Computed properties of PtPd3Si4 (Cmc21)

The starting structure is that of PdSi (Pnma), with 1/4 of the Pd replaced by Pt in one ordered arrangement.

How was it computed?
r2SCAN: meta-GGA DFT (VASP), gave the structure
PBEsol: plane-wave DFT (GPAW), relaxed for itself
PET-OMat-S: machine-learned potential, relaxed for itself

Computing times, on virtual CPUs of a shared server
Method | k-points | One run
r2SCAN (VASP) | 6×6×6 | not given
r2SCAN (GPAW) | 6×6×6 | 12 min on 8 CPUs
PBEsol (GPAW) | 6×6×6 | 4.5 min on 8 CPUs
LAK (VASP) | 6×6×6 | not given
PET-OMat-S | n/a | under 1 s on 1 CPU
One run is the wall time to compute the 16-atom cell from scratch, at fixed geometry with those k-points, plus any analysis of its bands, orbitals and charges, which differs between methods.

The density of states is a broadened average over interpolated bands, and can be 20% or more from the value at the Fermi level itself.

What does the calculation predict?
Property | Method and value
Formation energy (eV/atom) | r2SCAN gives −0.568, PBEsol gives −0.646, PET-OMat-S gives −0.567
Volume per atom (Å³) | r2SCAN gives 14.86, PBEsol gives 14.68, PET-OMat-S gives 15.14
Bulk modulus (GPa) | PET-OMat-S gives 151
Density of states within 0.4 eV of E_F (states/eV per atom) | r2SCAN gives 0.25, PBEsol gives 0.26

It has no band gap in r2SCAN.

What is known of its stability?
At 0 K, PET-OMat-S finds no imaginary vibration in a supercell of 32 atoms.

Where are the atoms?
The crystal is orthorhombic (Cmc21). Its primitive cell in fractional coordinates:
a, b, c = 7.007, 7.007, 5.592 Å; α, β, γ = 90°, 90°, 120.02°
Si 0.9163 0.0837 0.3219
Si 0.581 0.9078 0.6773
Si 0.0837 0.9163 0.8219
Si 0.419 0.0922 0.1773
Si 0.408 0.592 0.3247
Si 0.0922 0.419 0.6773
Si 0.592 0.408 0.8247
Si 0.9078 0.581 0.1773
Pd 0.2156 0.7844 0.4981
Pd 0.2808 0.2248 0.5011
Pd 0.2248 0.2808 0.0011
Pd 0.7752 0.7192 0.5011
Pd 0.7844 0.2156 0.9981
Pd 0.7192 0.7752 0.0011
Pt 0.2758 0.7242 0.9986
Pt 0.7242 0.2758 0.4986